Relaxed structures: IrCo3Si4

In IrCo3Si4, one Ir atom in 4 was replaced by Ni, Pt or Au. All runs used one cell of 32 atoms, in which the atoms and the lattice relaxed.

Ni substituting for Ir in IrCo3Si4 (R3), 1 in 4, relaxed in r2SCAN:
{"group": "R3", "cell": {"a": 12.617, "c": 7.759}, "sites": [["Co", "9b", 0.0498, 0.1991, 0.9531], ["Co", "9b", 0.0514, 0.7024, 0.9474], ["Co", "9b", 0.1304, 0.0156, 0.6173], ["Co", "9b", 0.1561, 0.4536, 0.9476], ["Ir", "9b", 0.1655, 0.3334, 0.4765], ["Ni", "3a", 0, 0, 0.1471], ["Si", "3a", 0, 0, 0.8418], ["Si", "9b", 0.0152, 0.3851, 0.3939], ["Si", "9b", 0.0174, 0.8869, 0.3892], ["Si", "9b", 0.0352, 0.8172, 0.7243], ["Si", "9b", 0.1662, 0.8325, 0.1647], ["Si", "9b", 0.1854, 0.7145, 0.7231]]}

Ni substituting for Ir in IrCo3Si4 (R3), 1 in 4, relaxed in PBE:
{"group": "R3", "cell": {"a": 12.746, "c": 7.83}, "sites": [["Co", "9b", 0.0499, 0.1992, 0.9531], ["Co", "9b", 0.051, 0.7024, 0.9477], ["Co", "9b", 0.1304, 0.0154, 0.6175], ["Co", "9b", 0.1566, 0.4539, 0.9478], ["Ir", "9b", 0.1654, 0.3335, 0.4762], ["Ni", "3a", 0, 0, 0.1465], ["Si", "3a", 0, 0, 0.8412], ["Si", "9b", 0.0155, 0.3852, 0.3939], ["Si", "9b", 0.0178, 0.8868, 0.3896], ["Si", "9b", 0.035, 0.8167, 0.724], ["Si", "9b", 0.1663, 0.8326, 0.1648], ["Si", "9b", 0.1856, 0.7148, 0.723]]}

Pt substituting for Ir in IrCo3Si4 (R3), 1 in 4, relaxed in r2SCAN:
{"group": "R3", "cell": {"a": 12.687, "c": 7.809}, "sites": [["Co", "9b", 0.0512, 0.2014, 0.949], ["Co", "9b", 0.0517, 0.7021, 0.9483], ["Co", "9b", 0.1314, 0.0157, 0.6159], ["Co", "9b", 0.1529, 0.45, 0.9492], ["Ir", "9b", 0.166, 0.3335, 0.4766], ["Pt", "3a", 0, 0, 0.1451], ["Si", "3a", 0, 0, 0.83], ["Si", "9b", 0.001, 0.5003, 0.8315], ["Si", "9b", 0.0151, 0.3841, 0.3927], ["Si", "9b", 0.0156, 0.8826, 0.3962], ["Si", "9b", 0.0348, 0.8175, 0.7255], ["Si", "9b", 0.1811, 0.7183, 0.7234]]}

Pt substituting for Ir in IrCo3Si4 (R3), 1 in 4, relaxed in PBE:
{"group": "R3", "cell": {"a": 12.815, "c": 7.877}, "sites": [["Co", "9b", 0.0511, 0.2015, 0.9491], ["Co", "9b", 0.0515, 0.7021, 0.9485], ["Co", "9b", 0.1314, 0.0155, 0.616], ["Co", "9b", 0.1532, 0.4503, 0.9494], ["Ir", "9b", 0.166, 0.3336, 0.4765], ["Pt", "3a", 0, 0, 0.1446], ["Si", "3a", 0, 0, 0.8299], ["Si", "9b", 0.0011, 0.5003, 0.8316], ["Si", "9b", 0.0155, 0.3842, 0.3926], ["Si", "9b", 0.0161, 0.8828, 0.3961], ["Si", "9b", 0.0345, 0.817, 0.7253], ["Si", "9b", 0.1815, 0.7185, 0.7233]]}

Au substituting for Ir in IrCo3Si4 (R3), 1 in 4, relaxed in PBE:
{"group": "R3", "cell": {"a": 12.835, "c": 7.916}, "sites": [["Au", "3a", 0, 0, 0.1475], ["Co", "9b", 0.0514, 0.1999, 0.9488], ["Co", "9b", 0.0514, 0.7011, 0.9472], ["Co", "9b", 0.1325, 0.016, 0.6162], ["Co", "9b", 0.155, 0.4515, 0.9484], ["Ir", "9b", 0.1649, 0.3337, 0.4759], ["Si", "3a", 0, 0, 0.8268], ["Si", "9b", 0.0026, 0.501, 0.8309], ["Si", "9b", 0.0144, 0.3836, 0.3927], ["Si", "9b", 0.0151, 0.8799, 0.4022], ["Si", "9b", 0.0339, 0.8172, 0.7257], ["Si", "9b", 0.1791, 0.7197, 0.7206]]}
